Relaxed structures: MgZn3SSe3

Films of MgZn3SSe3 with (010) faces were cut to different thicknesses. Each has the bulk's composition, and bare surfaces. Indices refer to the conventional cell of the ordered crystal (Cm). The in-plane lattice was held at the bulk's, and all atoms relaxed.

MgZn3SSe3 (Cm), relaxed in HSE06:
{"group": "Cm", "cell": {"a": 14.852, "b": 4.032, "c": 6.978, "beta": 117.78}, "sites": [["Mg", "2a", 0.0067, 0.5, 0.1855], ["S", "2a", 0.0664, 0, 0.4083], ["Se", "2a", 0.0607, 0.5, 0.8857], ["Se", "2a", 0.3102, 0.5, 0.4749], ["Se", "2a", 0.3112, 0, 0.9781], ["Zn", "2a", 0.0003, 0, 0.6574], ["Zn", "2a", 0.2469, 0, 0.5824], ["Zn", "2a", 0.2475, 0.5, 0.0777]]}

MgZn3SSe3 (Cm), relaxed in r2SCAN+D4:
{"group": "Cm", "cell": {"a": 14.734, "b": 3.995, "c": 6.916, "beta": 117.72}, "sites": [["Mg", "2a", 0.4933, 0, 0.8143], ["S", "2a", 0.4328, 0.5, 0.59], ["Se", "2a", 0.189, 0.5, 0.022], ["Se", "2a", 0.1896, 0, 0.5253], ["Se", "2a", 0.4394, 0, 0.1151], ["Zn", "2a", 0.2529, 0, 0.9228], ["Zn", "2a", 0.253, 0.5, 0.4173], ["Zn", "2a", 0.5, 0.5, 0.3432]]}

The (010) surface of MgZn3SSe3 (Cm), 4.0 Å film, relaxed in HSE06:
16
Lattice="13.139 0.0129 0 -0.0354 6.9776 0 0 0 14.9959" pbc="T T F"
Se 1.052 1.231 6.174
Se 10.642 5.819 6.169
Se 4.244 5.809 6.485
S 7.47 1.108 6.56
Mg 12.984 6.173 6.991
Zn 9.66 0.808 7.08
Zn 3.177 0.84 7.208
Zn 6.469 6.177 7.312
Zn 13.056 2.695 7.684
Zn 9.729 4.335 7.788
Zn 3.073 4.29 7.916
Mg 6.432 2.678 8.005
S 0.883 4.59 8.435
Se 10.831 2.326 8.511
Se 4.09 2.324 8.827
Se 7.604 4.726 8.822

The (010) surface of MgZn3SSe3 (Cm), 4.0 Å film, relaxed in PBEsol:
16
Lattice="13.0253 0 0 -0.0418 6.9077 0 0 0 14.9959" pbc="T T F"
Se 10.54 5.756 6.138
Se 1.062 1.221 6.172
S 7.402 1.066 6.514
Se 4.197 5.753 6.516
Mg 12.861 6.099 7.034
Zn 9.569 0.792 7.063
Zn 3.146 0.839 7.247
Zn 6.412 6.104 7.33
Zn 12.946 2.651 7.666
Zn 9.638 4.293 7.749
Zn 3.036 4.246 7.933
Mg 6.369 2.645 7.962
Se 10.73 2.3 8.48
S 0.869 4.519 8.482
Se 7.554 4.675 8.824
Se 4.048 2.303 8.857

The (010) surface of MgZn3SSe3 (Cm), 4.0 Å film, relaxed in r2SCAN:
16
Lattice="13.0923 0.0092 0 -0.0372 6.941 0 0 0 14.9959" pbc="T T F"
Se 1.062 1.231 6.18
Se 10.599 5.784 6.157
S 7.442 1.093 6.548
Se 4.226 5.777 6.513
Mg 12.933 6.141 7
Zn 9.62 0.797 7.067
Zn 3.164 0.837 7.228
Zn 6.447 6.144 7.319
Zn 13.011 2.678 7.677
Zn 9.692 4.312 7.768
Zn 3.055 4.263 7.929
Mg 6.405 2.666 7.996
S 0.877 4.559 8.447
Se 10.791 2.311 8.483
Se 4.072 2.309 8.839
Se 7.59 4.706 8.816

The (010) surface of MgZn3SSe3 (Cm), 4.0 Å film, relaxed in r2SCAN+D4:
16
Lattice="13.041 0.009 0 -0.0372 6.9158 0 0 0 14.9959" pbc="T T F"
Se 10.553 5.75 6.15
Se 1.058 1.24 6.166
S 7.411 1.102 6.54
Se 4.211 5.742 6.498
Mg 12.882 6.125 6.994
Zn 9.583 0.79 7.066
Zn 3.154 0.828 7.219
Zn 6.423 6.126 7.316
Zn 12.962 2.672 7.68
Zn 9.656 4.29 7.777
Zn 3.044 4.243 7.93
Mg 6.38 2.663 8.002
Se 10.75 2.289 8.498
S 0.872 4.555 8.455
Se 4.051 2.287 8.846
Se 7.56 4.702 8.829

The (010) surface of MgZn3SSe3 (Cm), 6.0 Å film, relaxed in HSE06:
24
Lattice="13.139 0.0129 0 -0.0354 6.9776 0 0 0 16.9917" pbc="T T F"
Se 0.865 1.386 6.336
Se 10.625 5.637 6.321
S 7.476 1.182 6.419
Se 4.088 5.756 6.365
Mg 13.032 6.098 6.788
Zn 9.649 0.74 6.879
Zn 3.119 0.881 6.874
Zn 6.375 6.222 6.866
Zn 0.167 2.349 8.496
Mg 6.782 2.264 8.496
Se 10.729 2.265 8.496
Se 4.168 2.366 8.496
S 0.902 4.668 8.496
Zn 3.325 4.737 8.496
Se 7.448 4.743 8.496
Zn 9.976 4.686 8.496
Zn 9.649 0.74 10.112
Zn 3.119 0.881 10.117
Zn 6.375 6.222 10.125
Mg 13.032 6.098 10.204
S 7.476 1.182 10.572
Se 4.088 5.756 10.627
Se 0.865 1.386 10.656
Se 10.625 5.637 10.671

The (010) surface of MgZn3SSe3 (Cm), 6.0 Å film, relaxed in PBEsol:
24
Lattice="13.0253 0 0 -0.0418 6.9077 0 0 0 16.9917" pbc="T T F"
Se 0.863 1.403 6.343
Se 10.509 5.548 6.324
S 7.424 1.153 6.409
Se 4.043 5.699 6.384
Mg 12.913 6.031 6.804
Zn 9.562 0.697 6.93
Zn 3.081 0.865 6.927
Zn 6.305 6.167 6.912
Mg 6.739 2.212 8.496
Se 10.643 2.239 8.496
Zn 0.166 2.313 8.496
Se 4.134 2.365 8.496
S 0.901 4.599 8.496
Zn 9.891 4.644 8.496
Zn 3.282 4.704 8.496
Se 7.39 4.688 8.496
Zn 9.562 0.697 10.062
Zn 3.081 0.865 10.065
Zn 6.305 6.167 10.079
Mg 12.913 6.031 10.188
S 7.424 1.153 10.583
Se 0.863 1.403 10.649
Se 4.043 5.699 10.608
Se 10.509 5.548 10.668

The (010) surface of MgZn3SSe3 (Cm), 6.0 Å film, relaxed in r2SCAN:
24
Lattice="13.0923 0.0092 0 -0.0372 6.941 0 0 0 16.9917" pbc="T T F"
Se 0.868 1.388 6.344
Se 10.577 5.599 6.327
S 7.457 1.167 6.422
Se 4.074 5.731 6.379
Mg 12.987 6.056 6.782
Zn 9.611 0.722 6.908
Zn 3.102 0.874 6.903
Zn 6.347 6.195 6.893
Mg 6.756 2.248 8.496
Zn 0.165 2.333 8.496
Se 10.695 2.255 8.496
Se 4.152 2.366 8.496
S 0.902 4.635 8.496
Zn 3.304 4.719 8.496
Se 7.426 4.716 8.496
Zn 9.939 4.664 8.496
Zn 9.611 0.722 10.084
Zn 3.102 0.874 10.089
Zn 6.347 6.195 10.099
Mg 12.987 6.056 10.209
S 7.457 1.167 10.57
Se 0.868 1.388 10.648
Se 4.074 5.731 10.613
Se 10.577 5.599 10.665

The (010) surface of MgZn3SSe3 (Cm), 6.0 Å film, relaxed in r2SCAN+D4:
24
Lattice="13.041 0.009 0 -0.0372 6.9158 0 0 0 16.9917" pbc="T T F"
Se 0.862 1.395 6.341
Se 10.534 5.567 6.323
S 7.425 1.171 6.418
Se 4.053 5.7 6.375
Mg 12.939 6.037 6.778
Zn 9.575 0.716 6.904
Zn 3.091 0.87 6.9
Zn 6.322 6.173 6.889
Mg 6.735 2.24 8.496
Se 10.654 2.241 8.496
Zn 0.165 2.328 8.496
Se 4.139 2.353 8.496
S 0.897 4.625 8.496
Zn 9.905 4.645 8.496
Zn 3.292 4.699 8.496
Se 7.398 4.703 8.496
Zn 9.575 0.716 10.088
Zn 3.091 0.87 10.092
Zn 6.322 6.173 10.103
Mg 12.939 6.037 10.213
S 7.425 1.171 10.574
Se 4.053 5.7 10.617
Se 0.862 1.395 10.651
Se 10.534 5.567 10.669

The (010) surface of MgZn3SSe3 (Cm), 8.0 Å film, relaxed in HSE06:
32
Lattice="13.139 0.0129 0 -0.0354 6.9776 0 0 0 18.9876" pbc="T T F"
Se 10.611 5.698 6.241
Se 0.882 1.354 6.28
S 7.449 1.135 6.395
Se 4.079 5.754 6.368
Zn 9.616 0.75 6.926
Mg 12.968 6.154 6.932
Zn 3.089 0.844 6.987
Zn 6.343 6.206 6.96
Zn 0.109 2.399 8.333
Zn 9.9 4.679 8.325
Mg 6.735 2.261 8.392
Zn 3.3 4.67 8.416
Se 10.708 2.314 8.465
S 0.901 4.64 8.505
Se 4.149 2.329 8.577
Se 7.422 4.73 8.558
Se 0.87 1.235 10.43
Se 10.7 5.824 10.411
S 7.488 1.157 10.483
Se 4.121 5.797 10.523
Zn 9.887 1.188 10.572
Mg 0.148 5.744 10.596
Zn 3.348 1.184 10.663
Zn 6.661 5.894 10.655
Zn 12.93 2.724 12.028
Zn 9.641 4.339 12.001
Mg 6.416 2.659 12.055
Zn 3.029 4.233 12.062
Se 10.666 2.272 12.619
S 0.861 4.617 12.593
Se 4.06 2.203 12.746
Se 7.433 4.849 12.707

The (010) surface of MgZn3SSe3 (Cm), 8.0 Å film, relaxed in PBEsol:
32
Lattice="13.0253 0 0 -0.0418 6.9077 0 0 0 18.9876" pbc="T T F"
Se 0.882 1.366 6.302
Se 10.5 5.614 6.251
S 7.394 1.097 6.368
Se 4.032 5.691 6.415
Zn 9.527 0.712 6.965
Zn 6.276 6.148 7.006
Mg 12.83 6.107 7.01
Zn 3.047 0.823 7.055
Zn 0.104 2.372 8.346
Zn 9.809 4.635 8.335
Mg 6.692 2.214 8.372
Se 10.616 2.289 8.459
S 0.905 4.573 8.532
Zn 3.267 4.628 8.452
Se 4.116 2.312 8.6
Se 7.358 4.68 8.573
Se 0.866 1.226 10.414
Se 10.607 5.766 10.388
S 7.439 1.119 10.456
Zn 9.801 1.174 10.535
Se 4.082 5.742 10.528
Mg 0.159 5.668 10.616
Zn 6.596 5.826 10.641
Zn 3.317 1.181 10.652
Zn 9.538 4.277 11.933
Mg 6.338 2.653 11.977
Zn 12.809 2.695 11.981
Zn 2.993 4.166 12.023
Se 10.566 2.238 12.572
S 0.861 4.551 12.619
Se 4.008 2.16 12.736
Se 7.373 4.82 12.686

The (010) surface of MgZn3SSe3 (Cm), 8.0 Å film, relaxed in r2SCAN:
32
Lattice="13.0923 0.0092 0 -0.0372 6.941 0 0 0 18.9876" pbc="T T F"
Se 10.563 5.659 6.25
Se 0.886 1.358 6.295
S 7.429 1.119 6.397
Se 4.065 5.726 6.397
Zn 9.579 0.734 6.949
Mg 12.921 6.115 6.933
Zn 3.071 0.835 7.019
Zn 6.316 6.179 6.985
Zn 0.107 2.383 8.342
Zn 9.862 4.658 8.331
Mg 6.71 2.245 8.391
Zn 3.283 4.649 8.434
Se 10.672 2.304 8.462
S 0.902 4.608 8.509
Se 4.132 2.321 8.584
Se 7.398 4.706 8.562
Se 0.871 1.231 10.426
Se 10.659 5.796 10.403
S 7.466 1.142 10.479
Se 4.107 5.77 10.526
Zn 9.848 1.183 10.554
Mg 0.145 5.711 10.596
Zn 6.635 5.858 10.645
Zn 3.335 1.182 10.657
Zn 12.881 2.713 12.003
Zn 3.014 4.2 12.038
Zn 9.599 4.31 11.969
Mg 6.393 2.64 12.054
Se 10.629 2.26 12.591
S 0.864 4.584 12.591
Se 4.035 2.184 12.738
Se 7.414 4.833 12.693

The (010) surface of MgZn3SSe3 (Cm), 8.0 Å film, relaxed in r2SCAN+D4:
32
Lattice="13.041 0.009 0 -0.0372 6.9158 0 0 0 18.9876" pbc="T T F"
Se 10.52 5.629 6.248
Se 0.88 1.364 6.293
S 7.397 1.122 6.393
Se 4.044 5.695 6.394
Mg 12.871 6.096 6.934
Zn 9.542 0.729 6.95
Zn 3.059 0.83 7.021
Zn 6.29 6.157 6.986
Zn 0.106 2.378 8.344
Zn 9.826 4.639 8.333
Mg 6.688 2.239 8.39
Zn 3.271 4.629 8.435
Se 10.63 2.291 8.466
S 0.897 4.596 8.514
Se 4.118 2.308 8.588
Se 7.369 4.693 8.566
Se 0.867 1.231 10.422
Se 10.62 5.771 10.4
S 7.436 1.143 10.474
Se 4.091 5.744 10.521
Zn 9.81 1.176 10.553
Mg 0.149 5.693 10.598
Zn 6.608 5.84 10.644
Zn 3.324 1.176 10.655
Zn 12.829 2.704 12.002
Zn 3.003 4.182 12.037
Zn 9.561 4.292 11.967
Mg 6.369 2.633 12.053
Se 10.584 2.242 12.594
S 0.858 4.575 12.595
Se 4.018 2.166 12.74
Se 7.382 4.826 12.694

The (010) surface of MgZn3SSe3 (Cm), 10.0 Å film, relaxed in HSE06:
40
Lattice="13.139 0.0129 0 -0.0354 6.9776 0 0 0 20.9835" pbc="T T F"
Se 0.838 1.354 6.297
Se 10.58 5.676 6.283
Se 4.063 5.759 6.338
S 7.435 1.168 6.411
Zn 9.595 0.745 6.923
Zn 3.067 0.849 6.921
Mg 12.951 6.132 6.887
Zn 6.327 6.227 6.906
Mg 6.723 2.261 8.443
Zn 0.092 2.372 8.384
S 0.895 4.618 8.45
Zn 3.288 4.689 8.405
Zn 9.895 4.679 8.397
Se 10.7 2.31 8.456
Se 4.137 2.355 8.479
Se 7.413 4.726 8.479
S 7.501 1.127 10.492
Zn 9.887 1.143 10.492
Se 0.841 1.244 10.492
Zn 3.309 1.207 10.492
Mg 0.144 5.718 10.492
Se 4.096 5.834 10.492
Se 10.695 5.78 10.492
Zn 6.611 5.894 10.492
Mg 6.723 2.261 12.541
Se 10.7 2.31 12.527
Se 4.137 2.355 12.505
S 0.895 4.618 12.534
Se 7.413 4.726 12.504
Zn 0.092 2.372 12.599
Zn 3.288 4.689 12.578
Zn 9.895 4.679 12.586
Zn 9.595 0.745 14.061
Zn 3.067 0.849 14.062
Mg 12.951 6.132 14.097
Zn 6.327 6.227 14.078
S 7.435 1.168 14.573
Se 4.063 5.759 14.646
Se 0.838 1.354 14.686
Se 10.58 5.676 14.701

The (010) surface of MgZn3SSe3 (Cm), 10.0 Å film, relaxed in PBEsol:
40
Lattice="13.0253 0 0 -0.0418 6.9077 0 0 0 20.9835" pbc="T T F"
Se 0.834 1.365 6.324
Se 10.456 5.592 6.31
S 7.381 1.147 6.413
Se 4.022 5.7 6.382
Mg 12.815 6.075 6.945
Zn 9.504 0.711 6.99
Zn 3.024 0.827 6.993
Zn 6.262 6.178 6.965
Zn 0.087 2.339 8.405
Zn 3.257 4.646 8.433
Zn 9.801 4.631 8.424
Mg 6.675 2.218 8.456
Se 4.098 2.338 8.505
Se 10.608 2.283 8.48
S 0.901 4.547 8.457
Se 7.347 4.679 8.504
S 7.457 1.088 10.492
Zn 9.81 1.115 10.492
Se 0.832 1.239 10.492
Zn 3.275 1.197 10.492
Mg 0.16 5.644 10.492
Se 10.603 5.709 10.492
Se 4.055 5.779 10.492
Zn 6.539 5.829 10.492
Mg 6.675 2.218 12.528
Se 4.098 2.338 12.478
Se 10.608 2.283 12.503
S 0.901 4.547 12.526
Se 7.347 4.679 12.48
Zn 0.087 2.339 12.578
Zn 3.257 4.646 12.55
Zn 9.801 4.631 12.559
Zn 9.504 0.711 13.994
Zn 3.024 0.827 13.991
Mg 12.815 6.075 14.039
Zn 6.262 6.178 14.019
S 7.381 1.147 14.571
Se 4.022 5.7 14.602
Se 0.834 1.365 14.66
Se 10.456 5.592 14.674

The (010) surface of MgZn3SSe3 (Cm), 10.0 Å film, relaxed in r2SCAN:
40
Lattice="13.0923 0.0092 0 -0.0372 6.941 0 0 0 20.9835" pbc="T T F"
Se 0.842 1.355 6.315
Se 10.529 5.638 6.3
S 7.416 1.154 6.42
Se 4.051 5.733 6.366
Mg 12.904 6.091 6.889
Zn 6.302 6.201 6.938
Zn 9.558 0.729 6.959
Zn 3.05 0.84 6.959
Mg 6.698 2.246 8.448
Zn 0.09 2.356 8.396
Zn 3.273 4.667 8.42
Zn 9.855 4.655 8.41
Se 4.119 2.348 8.492
Se 10.664 2.297 8.468
S 0.897 4.585 8.454
Se 7.388 4.703 8.493
S 7.481 1.113 10.492
Zn 9.851 1.133 10.492
Se 0.84 1.242 10.492
Zn 3.293 1.203 10.492
Mg 0.142 5.685 10.492
Se 10.653 5.746 10.492
Se 4.081 5.807 10.492
Zn 6.581 5.864 10.492
Mg 6.698 2.246 12.535
Se 4.119 2.348 12.491
Se 10.664 2.297 12.515
S 0.897 4.585 12.53
Se 7.388 4.703 12.491
Zn 0.09 2.356 12.588
Zn 3.273 4.667 12.563
Zn 9.855 4.655 12.573
Zn 9.558 0.729 14.025
Zn 3.05 0.84 14.025
Zn 6.302 6.201 14.045
Mg 12.904 6.091 14.095
S 7.416 1.154 14.564
Se 4.051 5.733 14.618
Se 0.842 1.355 14.668
Se 10.529 5.638 14.684

The (010) surface of MgZn3SSe3 (Cm), 10.0 Å film, relaxed in r2SCAN+D4:
40
Lattice="13.041 0.009 0 -0.0372 6.9158 0 0 0 20.9835" pbc="T T F"
Se 0.835 1.361 6.317
Se 10.486 5.606 6.302
S 7.385 1.158 6.42
Se 4.031 5.703 6.368
Mg 12.855 6.07 6.89
Zn 6.277 6.179 6.942
Zn 9.522 0.724 6.963
Zn 3.038 0.836 6.963
Zn 0.089 2.349 8.401
Zn 3.26 4.648 8.426
Zn 9.819 4.636 8.416
Mg 6.676 2.238 8.452
Se 4.106 2.336 8.498
Se 10.622 2.286 8.475
S 0.892 4.573 8.46
Se 7.359 4.689 8.499
S 7.451 1.112 10.492
Zn 9.813 1.125 10.492
Se 0.835 1.241 10.492
Zn 3.281 1.197 10.492
Mg 0.144 5.668 10.492
Se 10.613 5.722 10.492
Se 4.064 5.783 10.492
Zn 6.553 5.845 10.492
Mg 6.676 2.238 12.532
Se 4.106 2.336 12.485
Se 10.622 2.286 12.509
S 0.892 4.573 12.524
Se 7.359 4.689 12.485
Zn 0.089 2.349 12.582
Zn 3.26 4.648 12.557
Zn 9.819 4.636 12.567
Zn 9.522 0.724 14.021
Zn 3.038 0.836 14.02
Zn 6.277 6.179 14.042
Mg 12.855 6.07 14.094
S 7.385 1.158 14.563
Se 4.031 5.703 14.616
Se 0.835 1.361 14.666
Se 10.486 5.606 14.682
